Relaxed structures: NiF4

In NiF4, one F atom in 28 (3-fold site) was replaced by O, S or Cl. All runs used one cell of 35 atoms, in which the atoms and the lattice relaxed.

NiF4 (P-1), spin-polarized, relaxed in r2SCAN+rVV10:
{"group": "P-1", "cell": {"a": 3.048, "b": 3.05, "c": 7.709, "alpha": 97.23, "beta": 90.01, "gamma": 119.98}, "sites": [["F", "2i", 0.3063, 0.6128, 0.8732], ["F", "2i", 0.4614, 0.9229, 0.5833], ["Ni", "1a", 0, 0, 0]]}

NiF4 (started in P-1), spin-polarized, relaxed in rVV10 (doubtful: it relaxed to a cell whose proportions differ from the given one's by over 8%):
{"group": "C2/m", "cell": {"a": 5.403, "b": 3.112, "c": 7.693, "beta": 97.21}, "sites": [["F", "4i", 0.0436, 0.5, 0.415], ["F", "4i", 0.1896, 0.5, 0.1273], ["Ni", "2a", 0, 0, 0]]}

O substituting for F (3-fold site) in NiF4 (P-1), 1 in 28, spin-polarized, relaxed in r2SCAN+rVV10:
35
Lattice="2.6393 7.6101 -0.0584 -5.2742 6.0896 0.1132 -3.5918 -1.5262 7.699" pbc="T T T"
F 0.87 4.603 0.924
F -1.756 3.002 0.979
F -1.763 6.047 1.027
F -4.333 7.619 1.038
F 0.946 7.614 0.96
F -1.761 9.176 1.02
F -4.377 4.569 1.059
F -2.82 3.031 3.228
F -0.194 4.568 3.169
F -0.181 7.605 3.167
F -2.83 9.143 3.233
F -5.452 4.57 3.297
F -2.874 6.081 3.297
F -5.443 7.603 3.287
F -0.754 7.605 4.448
F -3.383 3.041 4.513
F -0.755 4.559 4.455
F -3.397 9.135 4.517
F -6.021 4.563 4.579
F -3.401 6.088 4.6
F -6.017 7.603 4.568
F -4.499 3.035 6.741
F -1.858 4.571 6.68
F -1.847 7.608 6.681
F -4.502 9.125 6.735
F -7.123 4.56 6.795
F -7.134 7.614 6.797
O -4.492 6.084 6.93
Ni -3.618 4.597 7.645
Ni -3.613 7.572 7.639
Ni -3.593 1.519 7.697
Ni -6.191 6.087 7.704
Ni -6.235 3.027 7.754
Ni -8.855 4.569 7.808
Ni -6.242 9.141 7.752

O substituting for F (3-fold site) in NiF4 (P-1), 1 in 28, spin-polarized, relaxed in rVV10 (doubtful: it relaxed to a cell whose proportions differ from the given one's by over 8%):
35
Lattice="2.7024 7.7669 -0.0911 -5.3889 6.2097 0.0019 -3.5851 -1.623 7.6675" pbc="T T T"
Ni -2.695 4.639 -0.012
F -1.796 3.069 0.933
F 0.886 4.697 0.895
F -4.437 7.779 0.923
F 0.977 7.776 0.918
F -1.807 9.377 0.936
F -4.479 4.665 0.972
F -1.814 6.166 0.975
F -2.815 3.071 3.144
F -0.134 4.646 3.105
F -5.498 7.74 3.138
F -0.118 7.74 3.078
F -2.828 9.308 3.107
F -5.507 4.638 3.175
F -2.91 6.181 3.249
F -3.431 3.06 4.45
F -0.747 4.618 4.413
F -6.129 7.721 4.436
F -0.747 7.718 4.379
F -3.445 9.278 4.414
F -6.136 4.608 4.476
F -3.489 6.172 4.582
F -1.796 4.594 6.611
F -7.18 7.691 6.639
F -1.782 7.684 6.583
F -4.497 9.232 6.599
F -4.498 3.025 6.653
F -7.17 4.574 6.666
O -4.487 6.131 6.836
Ni -3.6 7.65 7.528
Ni -3.58 1.482 7.632
Ni -3.608 4.629 7.562
Ni -6.223 6.14 7.58
Ni -6.287 9.259 7.6
Ni -8.954 4.592 7.663

Cl substituting for F (3-fold site) in NiF4 (P-1), 1 in 28, spin-polarized, relaxed in r2SCAN+rVV10:
35
Lattice="2.6619 7.6607 -0.0708 -5.3214 6.1282 0.0969 -3.6197 -1.5482 7.919" pbc="T T T"
Ni 0.04 9.215 0.009
Ni 0.022 3.061 0.103
Ni -2.636 4.599 0.103
Ni -2.675 7.662 0.051
Ni -2.627 10.717 0.109
Ni -5.299 6.121 0.169
F 0.937 4.608 1.012
F -1.691 6.148 0.955
F 0.913 7.652 0.951
F -1.725 9.168 1.012
F -1.747 3.07 1.08
F -4.386 4.596 1.117
F -4.385 7.65 1.124
F -2.636 6.136 3.018
F -0.25 4.533 3.28
F -0.216 7.685 3.277
F -2.993 3.149 3.375
F -5.618 4.54 3.357
F -5.616 7.696 3.358
F -2.904 9.134 3.378
F -3.296 6.126 4.271
F -6.235 4.476 4.614
F -0.782 4.584 4.576
F -0.741 7.672 4.577
F -6.241 7.783 4.61
F -3.506 3.096 4.678
F -3.456 9.14 4.667
Cl -4.515 6.118 6.493
F -4.5 2.987 7.019
F -1.79 4.552 6.953
F -1.803 7.66 6.973
F -4.502 9.207 7.014
F -7.202 4.559 7.067
F -7.205 7.667 7.08
Ni -3.563 4.548 7.894

Cl substituting for F (3-fold site) in NiF4 (P-1), 1 in 28, spin-polarized, relaxed in rVV10 (doubtful: it relaxed to a cell whose proportions differ from the given one's by over 8%):
35
Lattice="2.7199 7.8221 -0.0361 -5.4378 6.2573 0.034 -3.6039 -1.5784 7.843" pbc="T T T"
Ni -2.744 7.829 0.016
Ni 0.033 9.414 0.006
Ni 0.013 3.131 0.095
Ni -2.702 4.698 0.066
Ni -5.424 6.255 0.105
Ni -2.694 10.949 0.075
F -1.748 6.28 0.925
F 0.937 4.706 1.024
F 0.913 7.817 0.964
F -1.786 9.367 0.992
F -1.802 3.144 1.06
F -4.503 4.695 1.066
F -4.509 7.818 1.076
F -2.662 6.257 2.97
F -2.95 3.176 3.303
F -5.646 4.64 3.277
F -0.175 4.65 3.26
F -0.15 7.828 3.256
F -5.656 7.86 3.276
F -2.882 9.335 3.301
F -3.364 6.252 4.275
F -3.534 3.13 4.622
F -6.301 4.597 4.563
F -0.765 4.668 4.576
F -0.733 7.821 4.574
F -6.312 7.91 4.561
F -3.49 9.35 4.609
Cl -4.51 6.257 6.416
F -4.499 3.059 6.917
F -7.261 4.664 6.939
F -1.732 4.657 6.89
F -7.261 7.832 6.95
F -1.746 7.827 6.91
F -4.502 9.407 6.918
Ni -3.554 4.65 7.81
